Crystal record: In2Ga2P2SbAs (P1)

In2Ga2P2SbAs was built from InGaPSb (Pmc21; itself made from GaSb by substitution) by replacing 50% of the Sb by As in an ordered pattern, then rearranging the P and As atoms into a pattern of space group P1.

Method
Structure relaxed by r2SCAN in the program VASP. Also run on that structure: the hybrid PBE0 (VASP). Relaxed separately: PBEsol (VASP).

Computing times, on virtual CPUs of a shared Intel Xeon server
Method | k-points | One run
r2SCAN (VASP) | 4×4×4 | 3.5 min on 12 CPUs
PBEsol (VASP) | 4×4×4 | 3.1 min on 6 CPUs
PBE0 (VASP) | 2×2×2 | 4.9 min on 12 CPUs
One run is the wall time to compute the 16-atom cell from scratch, at fixed geometry with those k-points, plus any analysis of its bands, orbitals and charges, which differs between methods.

The formation energy's elemental references include orthorhombic P.

Properties
Property | r2SCAN | PBE0 | PBEsol
Band gap (eV) | 0.24 | 1.32 | 0.00
Formation energy (eV/atom) | −0.333 | n/a | −0.192
Volume per atom (Å³) | 25.63 | n/a | 25.36

The r2SCAN gap is so narrow that the bands may be crossed or inverted. The tight-binding model GFN1-xTB has no result, as it failed a test of convergence.

Stability
At 0 K, the machine-learned potential PET-MAD-S 1.6 finds no imaginary vibration at the zone centre. In r2SCAN another ordering, of space group Pm, lies 11 meV/atom lower.

Structure
The crystal is triclinic (P1). Its primitive cell in extended XYZ format, in Å:
16
Lattice="-4.1603 0.0109 -6.8318 4.1574 0.0108 -6.83 4.159 -7.2172 0.0125" pbc="T T T"
P 2.078 -6.1 -5.879
P 2.079 -1.045 -2.434
P 2.076 -1.04 -9.323
P 4.16 -4.938 -9.49
As 6.237 -6.094 -5.871
As 4.155 -4.938 -2.664
Ga 2.038 -6.075 -3.46
Ga 2.12 -6.063 -10.227
Ga -2.08 -1.012 -6.886
Ga 2.078 -1.045 -6.95
In 4.123 -4.961 -6.903
In 0.034 -4.949 -6.861
In 0.01 -2.376 -3.236
In -0.014 -2.321 -10.088
Sb 0.007 -2.305 -6.03
Sb 4.149 -2.314 -6.056